Trigonal ScTaP2 from first principles

This crystal was built from ScTaP2 (P-6m2; itself made from HfAs by substitution) by rearranging the Sc and Ta atoms into a pattern of space group P-3m1.

Method
GPAW relaxed the cell in PBEsol, with GPAW's PBE PAW data sets, plane waves to 450 eV, Gaussian smearing of 0.1 eV. A copy was also relaxed with the machine-learned potential PET-MAD-S 1.6.

Computing times, on virtual CPUs of a shared server
Method | k-points | One run
PBEsol (GPAW) | 11×11×3 | 6 min on 8 CPUs
r2SCAN (VASP) | 11×11×3 | not given
PET-MAD-S 1.6 | n/a | under 1 s on 1 CPU
One run is the wall time to compute the 8-atom cell from scratch, at fixed geometry with those k-points, plus any analysis of its bands, orbitals and charges, which differs between methods.

A machine-learned potential finds that this structure, once disturbed, distorts and gains at least 17 meV per atom. The density of states is a broadened average over interpolated bands, and can be 20% or more from the value at the Fermi level itself. The formation energy's elemental references include orthorhombic P. The k-mesh alone can make changes of about 3% in the density of states, so its trend here is hardly resolved.

Properties
Method | Formation energy (eV/atom) | Volume per atom (Å³) | Bulk modulus (GPa) | Density of states at E_F (states/eV per atom)
PBEsol | −1.128 | 16.96 | n/a | 0.32
PET-MAD-S 1.6 | −1.176 | 17.50 | 129 | n/a

It has no band gap in PBEsol, and the states at the Fermi level are mainly Ta d and Sc d.

Stability
At 0 K, PET-MAD-S 1.6 finds it unstable, with imaginary vibration in a supercell of 32 atoms (down to 89i cm⁻¹).

Structure
The crystal is trigonal (P-3m1). Its primitive cell in fractional coordinates:
a, b, c = 3.605, 3.605, 12.055 Å; α, β, γ = 90°, 90°, 120°
P 0.3333 0.6667 0.9867
P 0 0 0.5133
P 0.6667 0.3333 0.25
P 0.6667 0.3333 0.75
Sc 0 0 0.1264
Sc 0.3333 0.6667 0.3736
Ta 0 0 0.8566
Ta 0.3333 0.6667 0.6434